Relaxed structures: Cd5ZnSe4Te2

One point defect at a time was put into Cd5ZnSe4Te2: Se vacancy (site 1 of 4); Se vacancy (site 3 of 4); Te vacancy (next to 2 Cd and 2 Zn). The perfect cell has 36 atoms. Its lattice was held, and the atoms relaxed.

Cd5ZnSe4Te2 (Cm), relaxed in PBEsol:
{"group": "Cm", "cell": {"a": 16.061, "b": 4.344, "c": 10.358, "beta": 105.4}, "sites": [["Cd", "2a", 0.0578, 0.5, 0.1008], ["Cd", "2a", 0.1088, 0.5, 0.7196], ["Cd", "2a", 0.2779, 0, 0.0579], ["Cd", "2a", 0.3909, 0.5, 0.7859], ["Cd", "2a", 0.438, 0.5, 0.3984], ["Se", "2a", 0.013, 0, 0.6585], ["Se", "2a", 0.1833, 0.5, 0.9809], ["Se", "2a", 0.3423, 0, 0.3221], ["Se", "2a", 0.4027, 0, 0.9337], ["Te", "2a", 0.0725, 0, 0.2713], ["Te", "2a", 0.2373, 0.5, 0.5829], ["Zn", "2a", 0.2271, 0, 0.4362]]}

A neutral Se vacancy (site 1 of 4) in Cd5ZnSe4Te2 (Cm), 36-atom cell, relaxed in HSE06:
35
Lattice="-8.1167 -6.59 0.0024 8.1167 -6.59 -0.0024 -2.766 0 10.0965" pbc="T T T"
Cd -3.719 -6.563 0.438
Cd 4.398 -4.42 0.435
Cd 4.365 -8.787 0.653
Cd 0.643 -11.016 1.046
Cd 0.643 -6.558 1.046
Cd 0.659 -2.197 1.015
Te 0.416 -8.787 2.765
Te -7.709 -6.614 2.774
Te 0.408 -4.369 2.772
Se -3.528 -6.506 3.192
Se 4.589 -4.477 3.19
Se -3.475 -2.197 3.337
Cd -2.282 -8.787 3.434
Cd 6.015 -6.598 4.104
Cd -2.102 -4.385 4.106
Zn 2.473 -8.787 4.535
Zn -5.694 -6.604 4.49
Zn 2.422 -4.379 4.487
Te -5.634 -8.787 6.024
Te 2.068 -6.614 5.995
Te -6.049 -4.369 5.998
Se -9.672 -6.486 6.705
Se -1.555 -4.498 6.703
Cd -0.138 -2.197 7.249
Cd -0.525 -10.522 7.336
Cd -0.525 -7.052 7.336
Cd -3.171 -8.787 7.772
Cd 4.173 -6.598 7.911
Cd -3.944 -4.386 7.913
Se -4.067 -10.914 9.334
Se -4.067 -6.66 9.334
Se -4.165 -2.197 9.439
Se -7.845 -8.787 9.906
Se 0.247 -6.631 9.916
Se -7.869 -4.353 9.919

A neutral Se vacancy (site 1 of 4) in Cd5ZnSe4Te2 (Cm), 36-atom cell, relaxed in PBEsol:
35
Lattice="-8.0306 -6.5166 0.007 8.0306 -6.5166 -0.007 -2.7424 0 9.9881" pbc="T T T"
Cd -3.667 -6.491 0.434
Cd 4.363 -4.37 0.427
Cd 4.315 -8.689 0.655
Cd 0.643 -10.892 1.034
Cd 0.643 -6.486 1.034
Cd 0.657 -2.172 0.999
Te 0.411 -8.689 2.744
Te 0.396 -4.319 2.746
Te -7.634 -6.542 2.753
Se -3.508 -6.42 3.16
Se 4.522 -4.442 3.153
Se -3.447 -2.172 3.316
Cd -2.271 -8.689 3.407
Cd 5.947 -6.524 4.072
Cd -2.083 -4.337 4.079
Zn -5.645 -6.527 4.447
Zn 2.386 -4.334 4.44
Zn 2.438 -8.689 4.492
Te 2.024 -6.54 5.933
Te -6.006 -4.321 5.94
Te -5.553 -8.689 5.962
Se -1.526 -4.466 6.648
Se -9.556 -6.395 6.655
Cd -0.546 -10.342 7.244
Cd -0.546 -7.036 7.244
Cd -0.129 -2.172 7.158
Cd -3.109 -8.689 7.672
Cd 4.125 -6.528 7.816
Cd -3.906 -4.333 7.823
Se -4.019 -10.779 9.218
Se -4.019 -6.598 9.218
Se -4.132 -2.172 9.34
Se -7.764 -8.689 9.797
Se 0.242 -6.558 9.793
Se -7.789 -4.303 9.8

A neutral Se vacancy (site 1 of 4) in Cd5ZnSe4Te2 (Cm), 36-atom cell, relaxed in r2SCAN:
35
Lattice="-8.1013 -6.5744 0.0043 8.1013 -6.5744 -0.0043 -2.763 0 10.0787" pbc="T T T"
Cd -3.705 -6.545 0.435
Cd 4.396 -4.413 0.43
Cd 4.356 -8.766 0.66
Cd 0.651 -10.989 1.045
Cd 0.651 -6.542 1.045
Cd 0.667 -2.191 1.01
Te 0.413 -8.766 2.772
Te -7.698 -6.6 2.778
Te 0.404 -4.357 2.774
Se -3.537 -6.481 3.188
Se 4.564 -4.477 3.184
Se -3.483 -2.191 3.344
Cd -2.294 -8.766 3.421
Cd 5.997 -6.584 4.109
Cd -2.104 -4.373 4.113
Zn 2.463 -8.766 4.534
Zn -5.69 -6.586 4.482
Zn 2.412 -4.371 4.478
Te -5.609 -8.766 6.005
Te 2.058 -6.597 5.983
Te -6.043 -4.36 5.987
Se -9.645 -6.459 6.709
Se -1.544 -4.498 6.704
Cd -0.131 -2.191 7.227
Cd -0.543 -10.45 7.309
Cd -0.543 -7.082 7.309
Cd -3.138 -8.766 7.745
Cd 4.164 -6.582 7.896
Cd -3.937 -4.375 7.9
Se -4.055 -10.877 9.313
Se -4.055 -6.655 9.313
Se -4.16 -2.191 9.427
Se -7.826 -8.766 9.886
Se 0.248 -6.617 9.884
Se -7.854 -4.34 9.889

A neutral Se vacancy (site 3 of 4) in Cd5ZnSe4Te2 (Cm), 36-atom cell, relaxed in HSE06:
35
Lattice="-8.1167 -6.59 0.0024 8.1167 -6.59 -0.0024 -2.766 0 10.0965" pbc="T T T"
Cd 4.898 -9.01 0.431
Cd -3.852 -6.701 0.596
Cd 4.21 -4.406 0.553
Cd 0.007 -2.401 0.717
Cd 0.732 -11.024 1.028
Cd 0.757 -6.694 1.059
Te -7.707 -6.746 2.584
Te 0.362 -4.432 2.712
Te 0.45 -8.869 2.791
Se -3.471 -10.974 3.235
Se -3.376 -2.23 3.201
Se -3.486 -6.6 3.277
Cd 6.048 -6.577 3.937
Cd -2.126 -8.782 4.032
Cd -2.125 -4.426 4.143
Zn 2.56 -8.855 4.398
Zn -5.685 -6.601 4.414
Zn 2.437 -4.351 4.351
Te 2.154 -6.585 5.849
Te -5.937 -8.784 5.93
Te -5.748 -4.375 6.026
Se -9.678 -6.548 6.598
Se -1.612 -8.759 6.661
Se -1.764 -4.373 6.816
Cd -0.162 -10.932 7.259
Cd -0.265 -2.245 7.349
Cd -0.282 -6.536 7.391
Cd 4.213 -5.987 7.575
Cd -3.95 -8.65 7.942
Cd -4.03 -4.063 8.437
Se -4.184 -10.86 9.487
Se -4.167 -6.556 9.54
Se -7.769 -4.401 9.902
Se 0.423 -6.774 9.957
Se -0.009 -2.244 9.991

A neutral Se vacancy (site 3 of 4) in Cd5ZnSe4Te2 (Cm), 36-atom cell, relaxed in PBEsol:
35
Lattice="-8.0306 -6.5166 0.007 8.0306 -6.5166 -0.007 -2.7424 0 9.9881" pbc="T T T"
Cd 4.91 -8.919 0.397
Cd 4.151 -4.361 0.541
Cd -3.82 -6.634 0.591
Cd -0.029 -2.381 0.691
Cd 0.743 -10.902 1.014
Cd 0.766 -6.629 1.042
Te -7.619 -6.685 2.553
Te 0.354 -4.383 2.68
Te 0.444 -8.775 2.77
Se -3.338 -2.204 3.15
Se -3.442 -10.852 3.2
Se -3.458 -6.522 3.244
Cd 5.987 -6.501 3.89
Cd -2.11 -8.683 3.991
Cd -2.105 -4.373 4.108
Zn 2.54 -8.757 4.342
Zn 2.408 -4.3 4.303
Zn -5.632 -6.524 4.371
Te 2.119 -6.513 5.766
Te -5.882 -8.686 5.865
Te -5.669 -4.325 5.962
Se -9.579 -6.48 6.534
Se -1.597 -8.659 6.593
Se -1.778 -4.325 6.762
Cd -0.157 -10.812 7.165
Cd -0.281 -6.453 7.315
Cd -0.268 -2.228 7.27
Cd 4.154 -5.906 7.493
Cd -3.915 -8.554 7.859
Cd -4.013 -3.987 8.385
Se -4.15 -10.726 9.408
Se -4.13 -6.476 9.447
Se -7.674 -4.342 9.79
Se 0.436 -6.728 9.851
Se -0.05 -2.222 9.896

A neutral Se vacancy (site 3 of 4) in Cd5ZnSe4Te2 (Cm), 36-atom cell, relaxed in r2SCAN:
35
Lattice="-8.1013 -6.5744 0.0043 8.1013 -6.5744 -0.0043 -2.763 0 10.0787" pbc="T T T"
Cd 4.94 -8.993 0.41
Cd -3.848 -6.689 0.594
Cd 4.193 -4.397 0.554
Cd -0.014 -2.391 0.697
Cd 0.747 -10.997 1.024
Cd 0.77 -6.681 1.05
Te -7.69 -6.732 2.585
Te 0.362 -4.418 2.706
Te 0.448 -8.848 2.792
Se -3.478 -10.95 3.235
Se -3.38 -2.227 3.187
Se -3.49 -6.583 3.273
Cd 6.03 -6.565 3.932
Cd -2.13 -8.762 4.029
Cd -2.125 -4.414 4.142
Zn 2.427 -4.344 4.342
Zn 2.554 -8.84 4.382
Zn -5.677 -6.586 4.405
Te 2.149 -6.575 5.827
Te -5.925 -8.765 5.912
Te -5.73 -4.367 6.007
Se -9.666 -6.539 6.596
Se -1.611 -8.74 6.655
Se -1.774 -4.364 6.815
Cd -0.159 -10.91 7.239
Cd -0.261 -2.245 7.332
Cd -0.281 -6.518 7.381
Cd 4.194 -5.962 7.566
Cd -3.947 -8.625 7.933
Cd -4.033 -4.022 8.444
Se -4.181 -10.826 9.487
Se -4.16 -6.529 9.526
Se 0.439 -6.776 9.939
Se -7.742 -4.382 9.882
Se -0.026 -2.24 9.976

A neutral Te vacancy (next to 2 Cd and 2 Zn) in Cd5ZnSe4Te2 (Cm), 36-atom cell, relaxed in HSE06:
35
Lattice="-8.1167 -6.59 0.0024 8.1167 -6.59 -0.0024 -2.766 0 10.0965" pbc="T T T"
Cd 4.394 -8.837 0.549
Cd 4.394 -4.343 0.549
Cd -3.78 -6.59 0.598
Cd 0.568 -11.024 0.977
Cd 0.746 -6.59 0.997
Cd 0.568 -2.156 0.977
Te 0.405 -8.784 2.737
Te 0.405 -4.396 2.737
Te -7.742 -6.59 2.783
Se -3.417 -10.921 3.273
Se -3.454 -6.59 3.288
Se -3.417 -2.259 3.273
Zn 2.504 -9.304 4.142
Cd 5.976 -6.59 4.112
Zn 2.504 -3.877 4.142
Cd -2.083 -8.743 4.165
Cd -2.083 -4.437 4.165
Zn -5.65 -6.59 4.447
Te -5.91 -8.719 6.031
Te -5.91 -4.461 6.031
Se -1.412 -8.63 6.716
Se 6.183 -6.59 6.73
Se -1.412 -4.55 6.716
Cd 0.61 -6.59 7.187
Cd -0.418 -11.027 7.288
Cd -0.418 -2.153 7.288
Cd 3.416 -6.59 7.578
Cd -3.778 -8.751 7.966
Cd -3.778 -4.429 7.966
Se -4.176 -11.005 9.326
Se -4.176 -2.175 9.326
Se -4.139 -6.59 9.485
Se -7.904 -8.762 9.923
Se -7.904 -4.418 9.923
Se 0.343 -6.59 9.985

A neutral Te vacancy (next to 2 Cd and 2 Zn) in Cd5ZnSe4Te2 (Cm), 36-atom cell, relaxed in PBEsol:
35
Lattice="-8.0306 -6.5166 0.007 8.0306 -6.5166 -0.007 -2.7424 0 9.9881" pbc="T T T"
Cd 4.356 -8.742 0.543
Cd 4.356 -4.292 0.543
Cd -3.745 -6.517 0.603
Cd 0.566 -10.898 0.969
Cd 0.755 -6.517 0.975
Cd 0.566 -2.135 0.969
Te 0.39 -8.68 2.707
Te 0.39 -4.353 2.707
Te -7.664 -6.517 2.765
Se -3.387 -10.803 3.241
Se -3.387 -2.23 3.241
Se -3.43 -6.517 3.261
Zn 2.466 -9.195 4.104
Cd -2.07 -8.648 4.126
Cd 5.909 -6.517 4.072
Cd -2.07 -4.385 4.126
Zn 2.466 -3.838 4.104
Zn -5.6 -6.517 4.406
Te -5.851 -8.618 5.978
Te -5.851 -4.415 5.978
Se -1.385 -8.511 6.652
Se 6.091 -6.517 6.674
Se -1.385 -4.523 6.652
Cd 0.607 -6.517 7.079
Cd -0.42 -10.904 7.199
Cd -0.42 -2.13 7.199
Cd 3.367 -6.517 7.471
Cd -3.734 -8.653 7.886
Cd -3.734 -4.38 7.886
Se -4.132 -10.901 9.21
Se -4.132 -2.132 9.21
Se -4.105 -6.517 9.392
Se -7.824 -8.667 9.814
Se 0.347 -6.517 9.844
Se -7.824 -4.366 9.814

A neutral Te vacancy (next to 2 Cd and 2 Zn) in Cd5ZnSe4Te2 (Cm), 36-atom cell, relaxed in r2SCAN:
35
Lattice="-8.1013 -6.5744 0.0043 8.1013 -6.5744 -0.0043 -2.763 0 10.0787" pbc="T T T"
Cd 4.391 -8.815 0.548
Cd 4.391 -4.333 0.548
Cd -3.778 -6.574 0.607
Cd 0.57 -10.995 0.976
Cd 0.758 -6.574 0.984
Cd 0.57 -2.154 0.976
Te 0.404 -8.757 2.739
Te 0.404 -4.391 2.739
Te -7.727 -6.574 2.788
Se -3.424 -10.895 3.273
Se -3.463 -6.574 3.292
Se -3.424 -2.254 3.273
Zn 2.493 -9.29 4.131
Cd 5.959 -6.574 4.104
Zn 2.493 -3.859 4.131
Cd -2.087 -8.722 4.168
Cd -2.087 -4.427 4.168
Zn -5.646 -6.574 4.446
Te -5.896 -8.7 6.02
Te -5.896 -4.449 6.02
Se -1.402 -8.595 6.713
Se 6.158 -6.574 6.723
Se -1.402 -4.554 6.713
Cd 0.625 -6.574 7.146
Cd -0.421 -11 7.269
Cd -0.421 -2.148 7.269
Cd 3.4 -6.574 7.529
Cd -3.766 -8.732 7.961
Cd -3.766 -4.416 7.961
Se -4.166 -10.993 9.303
Se -4.166 -2.156 9.303
Se -4.139 -6.574 9.478
Se -7.889 -8.744 9.903
Se 0.349 -6.574 9.945
Se -7.889 -4.405 9.903
